Relaxed structures: TeO2

A uniaxial stress strained TeO2 along [110]. Positive strain is tensile. The atoms and the rest of the lattice relaxed, so that the only stress is the imposed one.

TeO2 (P41212), -1.2% uniaxial strain along [110], relaxed in PBEsol (VASP) (doubtful):
{"group": "C222_1", "cell": {"a": 6.736, "b": 6.799, "c": 7.467}, "sites": [["O", "8c", 0.055, 0.3043, 0.9431], ["O", "8c", 0.194, 0.0553, 0.1931], ["Te", "4a", 0.0143, 0, 0], ["Te", "4b", 0, 0.4826, 0.75]]}

TeO2 (P41212), -1.2% uniaxial strain along [110], relaxed in r2SCAN (VASP):
{"group": "C222_1", "cell": {"a": 6.755, "b": 6.824, "c": 7.699}, "sites": [["O", "8c", 0.062, 0.2996, 0.9338], ["O", "8c", 0.1984, 0.0622, 0.1839], ["Te", "4a", 0.025, 0, 0], ["Te", "4b", 0, 0.4718, 0.75]]}

TeO2 (P41212), -2.4% uniaxial strain along [110], relaxed in PBEsol (VASP) (doubtful):
{"group": "C222_1", "cell": {"a": 6.654, "b": 6.78, "c": 7.491}, "sites": [["O", "8c", 0.0563, 0.3042, 0.9426], ["O", "8c", 0.1926, 0.0569, 0.1925], ["Te", "4a", 0.011, 0, 0], ["Te", "4b", 0, 0.4832, 0.75]]}

TeO2 (P41212), -2.4% uniaxial strain along [110], relaxed in r2SCAN (VASP):
{"group": "C222_1", "cell": {"a": 6.673, "b": 6.811, "c": 7.727}, "sites": [["O", "8c", 0.0631, 0.2992, 0.9332], ["O", "8c", 0.1967, 0.0636, 0.1834], ["Te", "4a", 0.0218, 0, 0], ["Te", "4b", 0, 0.4718, 0.75]]}

TeO2 (P41212), -3.6% uniaxial strain along [110], relaxed in PBEsol (VASP) (doubtful):
{"group": "C222_1", "cell": {"a": 6.572, "b": 6.764, "c": 7.521}, "sites": [["O", "8c", 0.0578, 0.3039, 0.9419], ["O", "8c", 0.1912, 0.0587, 0.1919], ["Te", "4a", 0.008, 0, 0], ["Te", "4b", 0, 0.4834, 0.75]]}

TeO2 (P41212), -3.6% uniaxial strain along [110], relaxed in WC (GPAW):
{"group": "C222_1", "cell": {"a": 6.566, "b": 6.758, "c": 7.529}, "sites": [["O", "8c", 0.0585, 0.3032, 0.9403], ["O", "8c", 0.1919, 0.0593, 0.1902], ["Te", "4a", 0.0108, 0, 0], ["Te", "4b", 0, 0.4806, 0.75]]}

TeO2 (P41212), -3.6% uniaxial strain along [110], relaxed in r2SCAN (VASP):
{"group": "C222_1", "cell": {"a": 6.591, "b": 6.803, "c": 7.763}, "sites": [["O", "8c", 0.0646, 0.2985, 0.9324], ["O", "8c", 0.1951, 0.0654, 0.1827], ["Te", "4a", 0.0191, 0, 0], ["Te", "4b", 0, 0.4712, 0.75]]}

TeO2 (P41212), -3.6% uniaxial strain along [110], other dimensions held, relaxed in PBEsol (VASP) (doubtful):
{"group": "C222_1", "cell": {"a": 6.572, "b": 6.818, "c": 7.447}, "sites": [["O", "8c", 0.0558, 0.3032, 0.9432], ["O", "8c", 0.1906, 0.057, 0.1931], ["Te", "4a", 0.006, 0, 0], ["Te", "4b", 0, 0.4828, 0.75]]}

TeO2 (P41212), -3.6% uniaxial strain along [110], other dimensions held, relaxed in r2SCAN (VASP):
{"group": "C222_1", "cell": {"a": 6.591, "b": 6.837, "c": 7.671}, "sites": [["O", "8c", 0.062, 0.2986, 0.9343], ["O", "8c", 0.1942, 0.063, 0.1845], ["Te", "4a", 0.0168, 0, 0], ["Te", "4b", 0, 0.4719, 0.75]]}
